Trigonal TaMo2Se2Te4 from first principles

This crystal was built from WMo2Se2Te4 (P3m1) by replacing W by Ta.

VASP relaxed the cell in r2SCAN+rVV10, with PBE PAW potentials (Se, Mo_sv, Te, Ta_pv), a 450 eV cutoff, Gaussian smearing of 0.1 eV. That geometry also served for the hybrid HSE06 (VASP). A copy was also relaxed with rev-vdW-DF2 (VASP) and LDA (GPAW).

Computing times, on virtual CPUs of a shared Intel Xeon server
Method | k-points | One run
r2SCAN+rVV10 (VASP) | 11×11×2 | not given
rev-vdW-DF2 (VASP) | 11×11×2 | not given
LDA (GPAW) | 11×11×2 | 3.1 min on 2 CPUs
SCAN (GPAW) | 11×11×2 | 2.4 min on 8 CPUs
HSE06 (VASP) | 10×10×2 | not given
One run is the wall time to compute the 9-atom cell from scratch, at fixed geometry with those k-points, plus any analysis of its bands, orbitals and charges, which differs between methods. HSE06 (VASP) takes its exact exchange from every second k-point along each axis.

HSE06 tends to make a metal's bands too wide and its moments too large, so a GGA is often nearer to measurement. The density of states is a broadened average over interpolated bands, and can be 20% or more from the value at the Fermi level itself.

{"space_group": "P3m1 (No. 156)", "abc_angstrom": [3.511, 3.511, 21.298], "angles": [90, 90, 120], "sites": [["Se", "1b", 0.3333, 0.6667, 0.0774], ["Se", "1b", 0.3333, 0.6667, 0.923], ["Mo", "1a", 0, 0, 0.3473], ["Mo", "1b", 0.3333, 0.6667, 0.6814], ["Te", "1a", 0, 0, 0.5964], ["Te", "1a", 0, 0, 0.7665], ["Te", "1b", 0.3333, 0.6667, 0.2623], ["Te", "1b", 0.3333, 0.6667, 0.4323], ["Ta", "1a", 0, 0, 0.0002]]}

Property | r2SCAN+rVV10 | HSE06 | rev-vdW-DF2 | LDA
Formation energy (eV/atom) | −0.497 | n/a | −0.430 | −0.482
Volume per atom (Å³) | 25.26 | n/a | 24.88 | 23.42
Density of states at E_F (states/eV per atom) | 0.43 | 0.30 | 0.48 | 0.39

It has no band gap in r2SCAN+rVV10, and the states at the Fermi level are mainly Ta d and Mo d. It has none in HSE06 either.